Trigonal La3Rh9B2Ge from first principles

The starting structure is a calculated one from the Alexandria database (agm004671846).

How was it computed?
r2SCAN: meta-GGA DFT (our DFT code), gave the structure
PBEsol: plane-wave DFT (our DFT code), relaxed for itself
MACE-MPA-0: machine-learned potential, relaxed for itself
HSE06: hybrid DFT (our DFT code), relaxed for itself

Computing times, on virtual CPUs of a shared AMD EPYC server
Method | k-points | One run
r2SCAN (our DFT code) | 6×6×4 | 84 s on 1 CPU
r2SCAN (VASP) | 6×6×4 | not given
PBEsol (our DFT code) | 6×6×4 | 45 s on 1 CPU
SCAN (VASP) | 6×6×4 | not given
HSE06 (our DFT code) | 6×6×4 | 65 s on 8 CPUs
MACE-MPA-0 | n/a | under 1 s on 1 CPU
One run is the wall time to compute the 15-atom cell from scratch, at fixed geometry with those k-points, plus any analysis of its bands, orbitals and charges, which differs between methods.

HSE06 tends to make a metal's bands too wide and its moments too large, so a GGA is often nearer to measurement. The density of states is a broadened average over interpolated bands, and can be 20% or more from the value at the Fermi level itself.

Where are the atoms?
The crystal is trigonal (P-3m1). Its primitive cell in POSCAR format:
La3Rh9B2Ge
1.0
6.142 0 0
-3.071 5.3191 0
0 0 7.6433
B Ge Rh La
2 1 9 3
Direct
0.3333 0.6667 0.8546
0.6667 0.3333 0.1454
0 0 0.5
0.5 0 0
0 0.5 0
0.5 0.5 0
0.178 0.822 0.6881
0.822 0.178 0.3119
0.178 0.356 0.6881
0.822 0.644 0.3119
0.644 0.822 0.6881
0.356 0.178 0.3119
0 0 0
0.3333 0.6667 0.3357
0.6667 0.3333 0.6643

What is known of its stability?
At 0 K, PBEsol finds no imaginary vibration at the zone centre, though MACE-MPA-0 finds it unstable against strain.

What does the calculation predict?
Formation energy (eV/atom): r2SCAN gives −0.692, PBEsol gives −0.621, MACE-MPA-0 gives −0.666, HSE06 gives −0.864
Bulk modulus (GPa): PBEsol gives 166, HSE06 gives 164
Density of states within 0.4 eV of E_F (states/eV per atom): r2SCAN gives 0.55, PBEsol gives 0.56, HSE06 gives 0.43
Shear modulus (GPa): PBEsol gives 34, HSE06 gives 42